Relaxed structures: ZnGa2Se4

Biaxial strain was applied to ZnGa2Se4 in the (001) plane. Positive strain is tensile. The atoms and the rest of the lattice relaxed, so that the only stress is the imposed one.

ZnGa2Se4 (I-4), +1% biaxial strain in the (001) plane, relaxed in PBE (VASP):
{"group": "I-4", "cell": {"a": 5.686, "c": 10.967}, "sites": [["Ga", "2a", 0, 0, 0], ["Ga", "2d", 0, 0.5, 0.75], ["Se", "8g", 0.2364, 0.2568, 0.1328], ["Zn", "2b", 0, 0, 0.5]]}

ZnGa2Se4 (I-4), +1% biaxial strain in the (001) plane, relaxed in LDA (CP2K):
{"group": "I-4", "cell": {"a": 5.508, "c": 10.68}, "sites": [["Ga", "2a", 0, 0, 0], ["Ga", "2d", 0, 0.5, 0.75], ["Se", "8g", 0.2313, 0.2645, 0.135], ["Zn", "2b", 0, 0, 0.5]]}

ZnGa2Se4 (I-4), +2% biaxial strain in the (001) plane, relaxed in PBE (VASP):
{"group": "I-4", "cell": {"a": 5.742, "c": 10.861}, "sites": [["Ga", "2a", 0, 0, 0], ["Ga", "2d", 0, 0.5, 0.75], ["Se", "8g", 0.2379, 0.2549, 0.1327], ["Zn", "2b", 0, 0, 0.5]]}

ZnGa2Se4 (I-4), +2% biaxial strain in the (001) plane, relaxed in LDA (CP2K):
{"group": "I-4", "cell": {"a": 5.563, "c": 10.57}, "sites": [["Ga", "2a", 0, 0, 0], ["Ga", "2d", 0, 0.5, 0.75], ["Se", "8g", 0.2328, 0.2626, 0.135], ["Zn", "2b", 0, 0, 0.5]]}

ZnGa2Se4 (I-4), +3% biaxial strain in the (001) plane, relaxed in PBE (VASP):
{"group": "I-4", "cell": {"a": 5.799, "c": 10.752}, "sites": [["Ga", "2a", 0, 0, 0], ["Ga", "2d", 0, 0.5, 0.75], ["Se", "8g", 0.2393, 0.253, 0.1326], ["Zn", "2b", 0, 0, 0.5]]}

ZnGa2Se4 (I-4), +3% biaxial strain in the (001) plane, relaxed in LDA (GPAW):
{"group": "I-4", "cell": {"a": 5.601, "c": 10.442}, "sites": [["Ga", "2a", 0, 0, 0], ["Ga", "2d", 0, 0.5, 0.75], ["Se", "8g", 0.2344, 0.2629, 0.1348], ["Zn", "2b", 0, 0, 0.5]]}

ZnGa2Se4 (I-4), +3% biaxial strain in the (001) plane, other dimensions held, relaxed in PBE (VASP):
{"group": "I-4", "cell": {"a": 5.799, "c": 11.069}, "sites": [["Ga", "2a", 0, 0, 0], ["Ga", "2d", 0, 0.5, 0.75], ["Se", "8g", 0.2414, 0.2507, 0.1308], ["Zn", "2b", 0, 0, 0.5]]}

ZnGa2Se4 (I-4), +3% biaxial strain in the (001) plane, other dimensions held, relaxed in LDA (CP2K):
{"group": "I-4", "cell": {"a": 5.617, "c": 10.789}, "sites": [["Ga", "2a", 0, 0, 0], ["Ga", "2d", 0, 0.5, 0.75], ["Se", "8g", 0.2365, 0.2583, 0.1329], ["Zn", "2b", 0, 0, 0.5]]}
